Computed properties of Pd8Cu (I4/mmm)

The starting structure is a calculated one from the Alexandria database (agm003300107).

The DFT code relaxed the cell in r2SCAN, with the DFT code's soft PAW datasets, plane waves to 500 eV, Gaussian smearing of 0.1 eV. A copy was also relaxed with the hybrid HSE06 and PBEsol.

Computing times, on virtual CPUs of a shared AMD EPYC server
Method | k-points | One run
r2SCAN | 9×9×9 | 2 min on 1 CPU
PBEsol | 9×9×9 | 63 s on 1 CPU
r2SCAN+rVV10 | 9×9×9 | 67 s on 2 CPUs
HSE03 | 9×9×9 | 53 s on 16 CPUs
HSE06 | 9×9×9 | 2 min on 16 CPUs
One run is the wall time to compute the 9-atom cell from scratch, at fixed geometry with those k-points, plus any analysis of its bands, orbitals and charges, which differs between methods.

HSE06 tends to make a metal's bands too wide and its moments too large, so a GGA is often nearer to measurement. The density of states is a broadened average over interpolated bands, and can be 20% or more from the value at the Fermi level itself.

The crystal is tetragonal (I4/mmm). Its primitive cell in JSON:
{"lattice_angstrom": [[-4.1158, 4.1158, 1.9364], [4.1158, -4.1158, 1.9364], [4.1158, 4.1158, -1.9364]], "species": ["Cu", "Pd", "Pd", "Pd", "Pd", "Pd", "Pd", "Pd", "Pd"], "fractional": [[0.0, 0.0, 0.0], [0.3368, 0.3368, 0.6737], [0.6632, 0.6632, 0.3263], [0.3368, 0.6632, 0.0], [0.6632, 0.3368, 0.0], [0.0, 0.3298, 0.3298], [0.0, 0.6702, 0.6702], [0.3298, 0.0, 0.3298], [0.6702, 0.0, 0.6702]]}

At 0 K, PBEsol finds no imaginary vibration at the zone centre.

Formation energy (eV/atom): r2SCAN gives −0.031, HSE06 gives −0.065, PBEsol gives −0.021
Volume per atom (Å³): r2SCAN gives 14.58, HSE06 gives 14.63, PBEsol gives 14.23
Bulk modulus (GPa): r2SCAN gives 182, PBEsol gives 201
Density of states at E_F (states/eV per atom): r2SCAN gives 1.50, HSE06 gives 0.88, PBEsol gives 1.64
Shear modulus (GPa): r2SCAN gives 51, PBEsol gives 62

It has no band gap in r2SCAN, and the states at the Fermi level are mainly Pd d. It has none in HSE03 or HSE06 either. The tight-binding model GFN1-xTB disagrees on the shear modulus, giving 23 GPa.